Computed properties of LuHf2TaO8 (I-4)

The starting structure is that of ZrGeO4 (I4_1/a), with Ge replaced by Hf and Zr replaced by equal parts of Lu and Ta in one ordered arrangement.

Method
r2SCAN: meta-GGA DFT (VASP), gave the structure
HSE06@PBE: hybrid DFT (GPAW), at the r2SCAN geometry
PBEsol: plane-wave DFT (VASP), relaxed for itself

Computing times, on virtual CPUs of a shared server
Method | k-points | One run
r2SCAN (VASP) | 5×5×5 | not given
r2SCAN (GPAW) | 5×5×5 | 11 min on 8 CPUs
PBEsol (VASP) | 5×5×5 | not given
SCAN (VASP) | 5×5×5 | not given
HSE06@PBE (GPAW) | 3×3×3 | 5.2 min on 4 CPUs
One run is the wall time to compute the 12-atom cell from scratch, at fixed geometry with those k-points, plus any analysis of its bands, orbitals and charges, which differs between methods.

A machine-learned potential finds that this structure, once disturbed, distorts and gains at least 5 meV per atom. The HSE06@PBE k-mesh misses a band edge, which was reached by a step of 0.24 eV along the r2SCAN bands.

Structure
The crystal is tetragonal (I-4). Its primitive cell in fractional coordinates:
a, b, c = 5.103, 5.103, 6.348 Å; α, β, γ = 113.7°, 113.7°, 90°
O 0.9179 0.9534 0.2922
O 0.1943 0.169 0.8084
O 0.6141 0.6394 0.8084
O 0.3743 0.3388 0.2922
O 0.3606 0.8057 0.1916
O 0.0466 0.6257 0.7078
O 0.6612 0.0821 0.7078
O 0.831 0.3859 0.1916
Lu 0.25 0.75 0.5
Hf 0.75 0.25 0.5
Hf 0 0 0
Ta 0.5 0.5 0

Properties
Band gap (eV): r2SCAN gives 4.27, HSE06@PBE gives 5.82, PBEsol gives 3.73
Formation energy (eV/atom): r2SCAN gives −3.677, PBEsol gives −3.443
Volume per atom (Å³): r2SCAN gives 11.33, PBEsol gives 11.17
Harmonic-mean electron mass (m_e): r2SCAN gives 1.888, PBEsol gives 1.850

In r2SCAN the gap is indirect; the valence edge is mainly O p; the conduction edge is mainly Ta d.

Stability
At 0 K, the machine-learned potential MACE-MPA-0 finds it unstable against strain.